GdSH (P63/mmc)

This crystal was built from CeSeH (P63/mmc) by replacing Se by S, then replacing Ce by Gd.

The geometry is from PBEsol (our DFT code, 420 eV cutoff) under symmetry constraints. Single-point runs followed with rev-vdW-DF2+U (VASP; U = 6 eV on Gd f). Values from the hybrid HSE06 (our DFT code) follow a separate relaxation.

Computing times, on virtual CPUs of a shared AMD EPYC server
Method | k-points | One run
PBEsol (our DFT code) | 12×12×6 | 66 s on 1 CPU
rev-vdW-DF2+U (VASP) | 12×12×6 | not given
r2SCAN (our DFT code) | 12×12×6 | 1.7 min on 1 CPU
MVS (VASP) | 12×12×6 | not given
HSE06 (our DFT code) | 11×11×6 | 87 s on 16 CPUs
One run is the wall time to compute the 6-atom cell from scratch, at fixed geometry with those k-points, plus any analysis of its bands, orbitals and charges, which differs between methods.

The formation energy's elemental references include the S8 molecule. PBEsol: Without U the 4f levels lie too near the Fermi level. HSE06: An open 4f shell can settle in one of several states, which need not be the lowest. rev-vdW-DF2+U: An open 4f shell can settle in one of several states. Bulk GdSH was computed with parallel spins. At its relaxed geometry under PBEsol, the lower of two antiparallel starts ends within 15 meV per magnetic atom, so the true order is left open.

Property | PBEsol | HSE06 | rev-vdW-DF2+U
Band gap (eV) | 0.77 | 2.46 | 1.68
Formation energy (eV/atom) | −1.648 | −1.684 | n/a
Spin moment per atom (μB) | 2.33 | 2.33 | 2.33
Volume per atom (Å³) | 14.97 | 15.62 | n/a
Bulk modulus (GPa) | 96 | n/a | n/a
Harmonic-mean electron mass (m_e) | 0.797 | 0.264 | 0.297

In PBEsol the valence edge is mainly S p and H s.

At 0 K, PBEsol finds no imaginary vibration at the zone centre.

{"space_group": "P63/mmc (No. 194)", "abc_angstrom": [3.771, 3.771, 7.296], "angles": [90, 90, 120], "sites": [["H", "2d", 0.6667, 0.3333, 0.25], ["S", "2a", 0, 0, 0], ["Gd", "2c", 0.3333, 0.6667, 0.25]]}